MgSn2S2Se (Immm)

This crystal was built from MgPb2S2Se (Immm; itself made from PbS by substitution) by replacing Pb by Sn.

VASP relaxed the cell in HSE06, with PBE PAW potentials (Mg, S, Se, Sn_d), a 500 eV cutoff, Gaussian smearing of 0.02 eV, 25% exact exchange screened at 0.2 1/Å, and energies, forces and stresses corrected to twice the k-points along each axis by r2SCAN's change. A copy was also relaxed with r2SCAN (VASP) and the machine-learned potential PET-OMat-S.

Computing times, on virtual CPUs of a shared Intel Xeon server
Method | k-points | One run
HSE06 (VASP) | 4×4×4 | 6.8 min on 8 CPUs
r2SCAN (VASP) | 6×6×6 | 2.9 min on 1 CPU
r2SCAN+rVV10 (VASP) | 6×6×6 | 2.3 min on 1 CPU
mBEEF (VASP) | 6×6×6 | 3.5 min on 1 CPU
r2SCAN0 (VASP) | 3×3×3 | 4.4 min on 1 CPU
PET-OMat-S | n/a | under 1 s on 1 CPU
One run is the wall time to compute the 6-atom cell from scratch, at fixed geometry with those k-points, plus any analysis of its bands, orbitals and charges, which differs between methods. Semilocal runs correct the energies, forces and stresses of HSE06 (VASP) for a coarse k-mesh, and a single run's time leaves them out.

A machine-learned potential finds that this structure, once disturbed, distorts and gains at least 28 meV per atom. The formation energy's elemental references include the S8 molecule. The HSE06 k-mesh is coarse, which can put its gap about 0.05 eV off.

The crystal is orthorhombic (Immm). Its primitive cell in extended XYZ format, in Å:
6
Lattice="-3.9933 0 0 0 5.7325 0 1.9966 -2.8663 -6.0991" pbc="T T T"
Mg 0 0 0
S -1.997 0 -1.767
S 0 2.866 -4.332
Se 0 2.866 0
Sn -1.997 2.866 -2.092
Sn 0 0 -4.007

Property | Method and value
Band gap (eV) | HSE06 gives 0.45, r2SCAN gives 0.26
Formation energy (eV/atom) | HSE06 gives −0.676, r2SCAN gives −0.737, PET-OMat-S gives −0.683
Volume per atom (Å³) | HSE06 gives 23.27, r2SCAN gives 23.36, PET-OMat-S gives 23.73
Highest TO phonon at Γ (cm⁻¹) | PET-OMat-S gives 208

In HSE06 the valence edge is mainly S p, Se p and Sn s; the conduction edge is mainly Sn p. r2SCAN0 typically makes a semiconductor's gap 0.7 eV too wide. The hybrid r2SCAN0 in the program VASP disagrees on the band gap, giving 1.23 eV. All-electron LDA in the program FLEUR disagrees on the band gap, giving 0.00 eV.

At 0 K, PBEsol in the program VASP finds a vibration that is very soft or unstable.